Relaxed structures: Na2LiGaAs2

In Na2LiGaAs2, one As atom in 8 (site 1 of 2) was replaced by Si, Ge or Sn. All runs used one cell of 24 atoms, in which the atoms and the lattice relaxed.

Si substituting for As (site 1 of 2) in Na2LiGaAs2 (Cmce), 1 in 8, spin-polarized, relaxed in PBE (GPAW):
24
Lattice="0 0.0041 5.9074 6.0718 -7.1414 -0.0049 6.0718 7.1414 0.0049" pbc="T T T"
Ga 4.48 -0.002 0.012
Ga 7.664 -0.002 0.012
Na 6.072 -4.627 1.315
As 6.072 -1.531 1.315
Na 2.991 -2.54 1.469
Na 9.152 -2.54 1.469
As 3.058 1.547 1.484
As 9.086 1.547 1.484
Na 6.072 2.517 1.64
Si 6.072 5.609 1.658
Ga 1.553 -0.027 2.908
Ga 10.591 -0.027 2.908
Li 4.614 0.001 2.959
Li 7.529 0.001 2.959
As 6.072 -5.6 4.267
Na 6.072 -2.51 4.28
As 3.034 -1.522 4.436
As 9.109 -1.522 4.436
Na 3.015 2.539 4.424
Na 9.128 2.539 4.424
As 6.072 1.511 4.607
Na 6.072 4.609 4.647
Li 1.488 0.039 5.89
Li 10.656 0.039 5.89

Ge substituting for As (site 1 of 2) in Na2LiGaAs2 (Cmce), 1 in 8, spin-polarized, relaxed in PBE (GPAW):
24
Lattice="0 0.0052 5.9128 6.0816 -7.1531 -0.0062 6.0816 7.1531 0.0062" pbc="T T T"
Ga 4.487 -0.003 0.014
Ga 7.677 -0.003 0.014
Na 6.082 -4.632 1.317
As 6.082 -1.529 1.321
Na 3.016 -2.543 1.475
Na 9.148 -2.543 1.475
As 3.065 1.554 1.486
As 9.098 1.554 1.486
Na 6.082 2.491 1.639
Ge 6.082 5.572 1.641
Ga 1.562 -0.016 2.914
Ga 10.601 -0.016 2.914
Li 4.621 0.001 2.965
Li 7.542 0.001 2.965
As 6.082 -5.606 4.267
Na 6.082 -2.509 4.288
As 3.036 -1.517 4.444
As 9.127 -1.517 4.444
Na 3.027 2.55 4.429
Na 9.136 2.55 4.429
As 6.082 1.509 4.613
Na 6.082 4.606 4.636
Li 1.498 0.053 5.89
Li 10.665 0.053 5.89

Sn substituting for As (site 1 of 2) in Na2LiGaAs2 (Cmce), 1 in 8, spin-polarized, relaxed in PBE (GPAW):
24
Lattice="0 0.0114 5.939 6.1354 -7.2225 -0.0137 6.1354 7.2225 0.0137" pbc="T T T"
Ga 4.532 -0.015 0.015
Ga 7.738 -0.015 0.015
Na 6.135 -4.682 1.314
As 6.135 -1.537 1.34
Na 3.127 -2.573 1.489
Na 9.143 -2.573 1.489
As 3.124 1.583 1.487
As 9.147 1.583 1.487
Na 6.135 2.404 1.644
Sn 6.135 5.541 1.657
Ga 1.636 0.051 2.939
Ga 10.634 0.051 2.939
Li 4.666 -0.005 2.983
Li 7.605 -0.005 2.983
As 6.135 -5.644 4.259
Na 6.135 -2.522 4.316
Na 3.099 2.604 4.449
Na 9.171 2.604 4.449
As 3.064 -1.5 4.471
As 9.207 -1.5 4.471
As 6.135 1.49 4.631
Na 6.135 4.574 4.654
Li 1.546 0.112 5.893
Li 10.724 0.112 5.893
